Tetragonal In2Cu2Sn3 from first principles

In2Cu2Sn3 was derived from In2Au2Sn3 (C2/m; itself made from In by substitution) by replacing Au by Cu.

r2SCAN: meta-GGA DFT (our DFT code), gave the structure
PBEsol: plane-wave DFT (our DFT code), relaxed for itself
PET-OMat-S: machine-learned potential, relaxed for itself

Computing times, on virtual CPUs of a shared AMD EPYC server
Method | k-points | One run
r2SCAN (our DFT code) | 11×11×11 | 2.1 min on 1 CPU
r2SCAN (VASP) | 11×11×11 | not given
PBEsol (our DFT code) | 11×11×11 | 79 s on 1 CPU
MS1 (VASP) | 11×11×11 | not given
HSE06 (our DFT code) | 9×9×9 | 55 s on 16 CPUs
PET-OMat-S | n/a | under 1 s on 1 CPU
One run is the wall time to compute the 7-atom cell from scratch, at fixed geometry with those k-points, plus any analysis of its bands, orbitals and charges, which differs between methods.

A machine-learned potential finds that this structure, once disturbed, distorts and gains at least 71 meV per atom. The density of states is a broadened average over interpolated bands, and can be 20% or more from the value at the Fermi level itself.

The crystal is tetragonal, I4/mmm (No. 139), with a = 3.180 Å, c = 30.087 Å. Its sites are In 4e (0, 0, 0.3835); Sn 4e (0, 0, 0.2067), 2b (0, 0, 1/2); Cu 4e (0, 0, 0.0592).

Formation energy (eV/atom): r2SCAN gives 0.193, PBEsol gives 0.089, PET-OMat-S gives 0.103
Volume per atom (Å³): r2SCAN gives 21.74, PBEsol gives 21.19, PET-OMat-S gives 22.40
Density of states at E_F (states/eV per atom): r2SCAN gives 0.42, PBEsol gives 0.42
Highest phonon at Γ (cm⁻¹): PBEsol gives 128, PET-OMat-S gives 113

It has no band gap in r2SCAN. It has none in HSE06 either.

At 0 K, PBEsol finds a vibration that is very soft or unstable. In r2SCAN it is unstable against its elements.